Crystal record: Ni2Ti2As3F3 (R3)

This crystal was derived from Ni2Ti2N3F3 (R3; itself made from NiTiO3 by substitution) by replacing N by As.

How was it computed?
Structure relaxed by PBE in the program VASP.

Computing times, on virtual CPUs of a shared server
Method | k-points | One run
PBE (VASP) | 7×7×7 | 3.2 min on 8 CPUs
SCAN (VASP) | 7×7×7 | 10 min on 12 CPUs
One run is the wall time to compute the 10-atom cell from scratch, at fixed geometry with those k-points, plus any analysis of its bands, orbitals and charges, which differs between methods.

An atom moved by 1.0 Å as the cell relaxed, so its bonds may not be those that it was built with. The cell's proportions changed by 25% as it relaxed. A machine-learned potential finds that this structure, once disturbed, distorts and gains at least 110 meV per atom. The density of states is a broadened average over interpolated bands, and can be 20% or more from the value at the Fermi level itself. The properties listed below are for a state with no moment on Ni.

Where are the atoms?
data_Ni2Ti2As3F3
_symmetry_space_group_name_H-M 'R3'
_symmetry_Int_Tables_number 146
_cell_length_a 5.736
_cell_length_b 5.736
_cell_length_c 20.645
_cell_angle_alpha 90
_cell_angle_beta 90
_cell_angle_gamma 120
loop_
_atom_site_label
_atom_site_fract_x
_atom_site_fract_y
_atom_site_fract_z
As1 0.3794 0.026 0.2498
F1 0.3237 0.2563 0.1116
Ti1 0 0 0.1656
Ti2 0 0 0.8248
Ni1 0 0 0.6361
Ni2 0 0 0.2894

What does the calculation predict?
Method | Formation energy (eV/atom) | Volume per atom (Å³) | Density of states at E_F (states/eV per atom)
PBE | −1.204 | 19.61 | 0.70

It has no band gap in PBE, and the states at the Fermi level are mainly Ti d and Ni d. The machine-learned potential MACE-MPA-0 has no result, as it relaxes the crystal to another structure.